Relaxed structures: YScN2

A uniaxial stress strained YScN2 along [100]. Positive strain is tensile. Indices refer to the conventional cell of the ordered crystal (P4/mmm). On the cubic axes of the simpler crystal in which Sc and Y aren't told apart, [100] is of the type <110>. The atoms and the rest of the lattice relaxed, so that the only stress is the imposed one.

YScN2 (P4/mmm), -1.5% uniaxial strain along [100], relaxed in PBEsol (VASP):
{"group": "Pmmm", "cell": {"a": 3.265, "b": 3.326, "c": 4.687}, "sites": [["N", "1c", 0, 0, 0.5], ["N", "1f", 0.5, 0.5, 0], ["Sc", "1a", 0, 0, 0], ["Y", "1h", 0.5, 0.5, 0.5]]}

YScN2 (P4/mmm), -3% uniaxial strain along [100], relaxed in PBEsol (VASP):
{"group": "Pmmm", "cell": {"a": 3.216, "b": 3.338, "c": 4.699}, "sites": [["N", "1c", 0, 0, 0.5], ["N", "1f", 0.5, 0.5, 0], ["Sc", "1a", 0, 0, 0], ["Y", "1h", 0.5, 0.5, 0.5]]}

YScN2 (P4/mmm), -4.5% uniaxial strain along [100], relaxed in PBEsol (VASP):
{"group": "Pmmm", "cell": {"a": 3.166, "b": 3.352, "c": 4.71}, "sites": [["N", "1c", 0, 0, 0.5], ["N", "1f", 0.5, 0.5, 0], ["Sc", "1a", 0, 0, 0], ["Y", "1h", 0.5, 0.5, 0.5]]}

YScN2 (P4/mmm), -4.5% uniaxial strain along [100], other dimensions held, relaxed in PBEsol (VASP):
{"group": "Pmmm", "cell": {"a": 3.166, "b": 3.315, "c": 4.674}, "sites": [["N", "1c", 0, 0, 0.5], ["N", "1f", 0.5, 0.5, 0], ["Sc", "1a", 0, 0, 0], ["Y", "1h", 0.5, 0.5, 0.5]]}
